Tetragonal BePb3SSe3 from first principles

This crystal was derived from MgPb3SSe3 (P4mm; itself made from Pb4SSe3 by substitution) by replacing Mg by Be.

VASP relaxed the cell in r2SCAN, with PBE PAW potentials (Be, S, Se, Pb_d), a 450 eV cutoff, Gaussian smearing of 0.02 eV. That geometry also served for G0W0@r2SCAN (VASP).

Computing times, on virtual CPUs of a shared Intel Xeon server
Method | k-points | One run
r2SCAN (VASP) | 6×6×2 | 3.8 min on 1 CPU
M05-2X (VASP) | 4×4×1 | 4.5 min on 2 CPUs
HSE06 (VASP) | 4×4×1 | 3.9 min on 2 CPUs
G0W0@r2SCAN (VASP) | 4×4×1 | 33 min on 16 CPUs
evGW0@r2SCAN (VASP) | 4×4×1 | 14 min on 16 CPUs
One run is the wall time to compute the 8-atom cell from scratch, at fixed geometry with those k-points, plus any analysis of its bands, orbitals and charges, which differs between methods.

A machine-learned potential finds that this structure, once disturbed, distorts and gains at least 167 meV per atom. The G0W0@r2SCAN k-mesh misses a band edge, which was reached by a step of 0.16 eV along the r2SCAN bands. Spin-orbit coupling is left out of the properties listed below, though the crystal holds Pb. The formation energy's elemental references include the S8 molecule.

The crystal is tetragonal (P4mm). Its primitive cell in POSCAR format:
BePb3SSe3
1.0
0 2.9607 -2.9607
0 2.9607 2.9607
12.3139 0 0
Be S Se Pb
1 1 3 3
Direct
0 0 0.7463
0 0 0.5798
0.5 0.5 0.2584
0 0 0.9395
0.5 0.5 0.757
0 0 0.2063
0.5 0.5 0.9784
0.5 0.5 0.5342

Property | r2SCAN | G0W0@r2SCAN
Band gap (eV) | 1.00 | 1.08
Formation energy (eV/atom) | −0.468 | n/a
Volume per atom (Å³) | 26.98 | n/a

In r2SCAN the gap is indirect; the valence edge is mainly Se p; the conduction edge is mainly Pb p. The self-consistent evGW0@r2SCAN in the program VASP gives a band gap of 0.96 eV. M05-2X typically makes a semiconductor's gap 2.1 eV too wide. The hybrid M05-2X in the program VASP disagrees on the band gap, giving 3.43 eV. PBEsol in the program VASP disagrees on the band gap, giving 0.52 eV.

At 0 K, the machine-learned potential PET-OMAD-S finds it unstable, with imaginary vibration at the zone centre (down to 310i cm⁻¹).